Relaxed structures: TiIrO4

One point defect at a time was put into TiIrO4: O vacancy (next to 2 Ir and 1 Ti); O vacancy (next to 1 Ir and 2 Ti); H interstitial. The perfect cell has 24 atoms. Its lattice was held, and the atoms relaxed.

A neutral O vacancy (next to 2 Ir and 1 Ti) in TiIrO4 (Cmmm), 24-atom cell, relaxed in r2SCAN:
{"group": "Imm2", "cell": {"a": 6.425, "b": 12.258, "c": 6.46}, "sites": [["Ir", "4d", 0, 0.1265, 0.4987], ["Ir", "4d", 0, 0.3827, 0.4966], ["O", "2a", 0, 0, 0.3038], ["O", "2a", 0, 0, 0.691], ["O", "2b", 0, 0.5, 0.6952], ["O", "4d", 0, 0.249, 0.6973], ["O", "4d", 0, 0.2542, 0.3076], ["O", "8e", 0.1922, 0.3777, 0.0039], ["O", "8e", 0.1929, 0.1244, 0.0003], ["Ti", "2a", 0, 0, 0.9971], ["Ti", "2b", 0, 0.5, 0.9951], ["Ti", "4d", 0, 0.2472, 0.9972]]}

A neutral O vacancy (next to 2 Ir and 1 Ti) in TiIrO4 (Cmmm), 24-atom cell, relaxed in PBEsol:
{"group": "Imm2", "cell": {"a": 6.404, "b": 12.231, "c": 6.442}, "sites": [["Ir", "4d", 0, 0.1268, 0.5018], ["Ir", "4d", 0, 0.3833, 0.5025], ["O", "2a", 0, 0, 0.3101], ["O", "2a", 0, 0, 0.6956], ["O", "2b", 0, 0.5, 0.3035], ["O", "4d", 0, 0.2493, 0.3047], ["O", "4d", 0, 0.2547, 0.692], ["O", "8e", 0.1928, 0.3776, 0.9963], ["O", "8e", 0.1936, 0.1247, 0], ["Ti", "2a", 0, 0, 0.0042], ["Ti", "2b", 0, 0.5, 0.0006], ["Ti", "4d", 0, 0.2467, 0.0024]]}

A neutral O vacancy (next to 1 Ir and 2 Ti) in TiIrO4 (Cmmm), 24-atom cell, relaxed in r2SCAN:
{"group": "Imm2", "cell": {"a": 6.46, "b": 12.258, "c": 6.425}, "sites": [["Ir", "2a", 0, 0, 0.5049], ["Ir", "2b", 0, 0.5, 0.4516], ["Ir", "4d", 0, 0.2504, 0.4997], ["O", "2a", 0, 0, 0.1961], ["O", "2a", 0, 0, 0.8102], ["O", "2b", 0, 0.5, 0.8872], ["O", "4d", 0, 0.2426, 0.1954], ["O", "4d", 0, 0.2516, 0.8073], ["O", "8e", 0.1918, 0.3777, 0.4798], ["O", "8e", 0.1953, 0.1256, 0.5088], ["Ti", "4d", 0, 0.1214, 0.0024], ["Ti", "4d", 0, 0.3642, 0.9966]]}

A neutral H interstitial in TiIrO4 (Cmmm), 24-atom cell, relaxed in r2SCAN:
25
Lattice="6.4246 0 0 0 -6.46 0 -3.2123 3.23 -6.1288" pbc="T T T"
Ti 0.04 -0.022 -6.114
O -1.918 -3.465 -4.609
Ir 0.092 -3.245 -4.609
O 2.056 -3.196 -4.609
O 1.229 -0.059 -4.609
O -1.244 0.048 -4.609
Ir 3.198 -0.024 -4.609
H -1.911 2.018 -4.609
O 0.081 -4.514 -3.071
O -0.003 -1.982 -3.074
O 3.205 -1.294 -3.085
Ti 0.04 -0.022 -3.104
O 3.125 1.251 -3.08
Ti 3.073 -3.229 -2.958
O 4.425 -3.278 -1.576
O 5.154 0.012 -1.604
Ir -0.033 -3.248 -1.541
O 1.941 -3.218 -1.485
O 1.212 -0.048 -1.513
Ir 3.179 -0.018 -1.549
Ti 6.285 0.001 -0.132
O 3.209 -5.212 -0.015
O 6.417 -4.524 -0.005
O 6.337 -1.979 -0.009
O 3.294 -1.284 -0.018

A neutral H interstitial in TiIrO4 (Cmmm), 24-atom cell, relaxed in PBEsol:
25
Lattice="6.4039 0 0 0 -6.4415 0 -3.2019 3.2208 -6.1155" pbc="T T T"
Ti 0.046 -0.021 -6.102
O -1.908 -3.465 -4.599
Ir 0.093 -3.238 -4.599
O 2.053 -3.185 -4.599
O 1.229 -0.057 -4.599
Ir 3.188 -0.019 -4.599
O -1.243 0.055 -4.599
H -1.908 1.98 -4.599
O 0.087 -4.496 -3.063
O 0 -1.982 -3.068
O 3.19 -1.28 -3.08
Ti 0.046 -0.021 -3.096
O 3.109 1.244 -3.072
Ti 3.058 -3.218 -2.947
O 4.414 -3.267 -1.584
O 5.132 0.013 -1.612
Ir -0.033 -3.238 -1.537
O 1.93 -3.208 -1.471
O 1.212 -0.046 -1.498
Ir 3.169 -0.017 -1.546
Ti 6.26 0.003 -0.135
O 3.202 -5.202 -0.014
O 6.392 -4.501 -0.003
O 6.311 -1.976 -0.01
O 3.289 -1.275 -0.02
